Relaxed structures: TiMo3S2Se6

In TiMo3S2Se6, every Ti atom was replaced by Nb, Sn or W. Each began in the structure of TiMo3S2Se6, and the atoms and the lattice relaxed within its symmetry.

TiMo3S2Se6 (P3m1), relaxed in rev-vdW-DF2 (VASP):
{"group": "P3m1", "cell": {"a": 3.303, "c": 25.482}, "sites": [["Mo", "1b", "1/3", "2/3", 0.1231], ["Mo", "1c", "2/3", "1/3", 0.3788], ["Mo", "1c", "2/3", "1/3", 0.8787], ["S", "1b", "1/3", "2/3", 0.438], ["S", "1b", "1/3", "2/3", 0.9379], ["Se", "1b", "1/3", "2/3", 0.3125], ["Se", "1b", "1/3", "2/3", 0.8123], ["Se", "1c", "2/3", "1/3", 0.0573], ["Se", "1c", "2/3", "1/3", 0.1889], ["Se", "1c", "2/3", "1/3", 0.5588], ["Se", "1c", "2/3", "1/3", 0.6895], ["Ti", "1b", "1/3", "2/3", 0.624]]}

NbMo3S2Se6 (P3m1), relaxed in rev-vdW-DF2 (VASP):
{"group": "P3m1", "cell": {"a": 3.303, "c": 25.553}, "sites": [["Mo", "1b", "1/3", "2/3", 0.1232], ["Mo", "1c", "2/3", "1/3", 0.3783], ["Mo", "1c", "2/3", "1/3", 0.8793], ["Nb", "1b", "1/3", "2/3", 0.6238], ["S", "1b", "1/3", "2/3", 0.4373], ["S", "1b", "1/3", "2/3", 0.9384], ["Se", "1b", "1/3", "2/3", 0.3121], ["Se", "1b", "1/3", "2/3", 0.8131], ["Se", "1c", "2/3", "1/3", 0.0576], ["Se", "1c", "2/3", "1/3", 0.1888], ["Se", "1c", "2/3", "1/3", 0.556], ["Se", "1c", "2/3", "1/3", 0.6919]]}

SnMo3S2Se6 (P3m1), relaxed in rev-vdW-DF2 (VASP):
{"group": "P3m1", "cell": {"a": 3.313, "c": 26.364}, "sites": [["Mo", "1b", "1/3", "2/3", 0.1238], ["Mo", "1c", "2/3", "1/3", 0.3706], ["Mo", "1c", "2/3", "1/3", 0.8867], ["S", "1b", "1/3", "2/3", 0.4276], ["S", "1b", "1/3", "2/3", 0.9439], ["Se", "1b", "1/3", "2/3", 0.3065], ["Se", "1b", "1/3", "2/3", 0.8228], ["Se", "1c", "2/3", "1/3", 0.0602], ["Se", "1c", "2/3", "1/3", 0.1872], ["Se", "1c", "2/3", "1/3", 0.545], ["Se", "1c", "2/3", "1/3", 0.7023], ["Sn", "1b", "1/3", "2/3", 0.6234]]}

SnMo3S2Se6 (P3m1), relaxed in r2SCAN+rVV10 (VASP):
{"group": "P3m1", "cell": {"a": 3.346, "c": 26.136}, "sites": [["Mo", "1b", "1/3", "2/3", 0.1235], ["Mo", "1c", "2/3", "1/3", 0.3735], ["Mo", "1c", "2/3", "1/3", 0.8838], ["S", "1b", "1/3", "2/3", 0.4304], ["S", "1b", "1/3", "2/3", 0.9407], ["Se", "1b", "1/3", "2/3", 0.3099], ["Se", "1b", "1/3", "2/3", 0.8202], ["Se", "1c", "2/3", "1/3", 0.0604], ["Se", "1c", "2/3", "1/3", 0.1864], ["Se", "1c", "2/3", "1/3", 0.5509], ["Se", "1c", "2/3", "1/3", 0.6966], ["Sn", "1b", "1/3", "2/3", 0.6236]]}

WMo3S2Se6 (P3m1), relaxed in r2SCAN+D3(BJ) (VASP):
{"group": "P3m1", "cell": {"a": 3.267, "c": 25.685}, "sites": [["Mo", "1b", "1/3", "2/3", 0.1237], ["Mo", "1c", "2/3", "1/3", 0.3784], ["Mo", "1c", "2/3", "1/3", 0.8789], ["S", "1b", "1/3", "2/3", 0.4372], ["S", "1b", "1/3", "2/3", 0.9376], ["Se", "1b", "1/3", "2/3", 0.3129], ["Se", "1b", "1/3", "2/3", 0.8134], ["Se", "1c", "2/3", "1/3", 0.0586], ["Se", "1c", "2/3", "1/3", 0.1886], ["Se", "1c", "2/3", "1/3", 0.5583], ["Se", "1c", "2/3", "1/3", 0.6889], ["W", "1b", "1/3", "2/3", 0.6236]]}

WMo3S2Se6 (P3m1), relaxed in rev-vdW-DF2 (VASP):
{"group": "P3m1", "cell": {"a": 3.268, "c": 25.712}, "sites": [["Mo", "1b", "1/3", "2/3", 0.1237], ["Mo", "1c", "2/3", "1/3", 0.3784], ["Mo", "1c", "2/3", "1/3", 0.879], ["S", "1b", "1/3", "2/3", 0.4376], ["S", "1b", "1/3", "2/3", 0.9382], ["Se", "1b", "1/3", "2/3", 0.3122], ["Se", "1b", "1/3", "2/3", 0.8128], ["Se", "1c", "2/3", "1/3", 0.0579], ["Se", "1c", "2/3", "1/3", 0.1893], ["Se", "1c", "2/3", "1/3", 0.5575], ["Se", "1c", "2/3", "1/3", 0.6897], ["W", "1b", "1/3", "2/3", 0.6236]]}
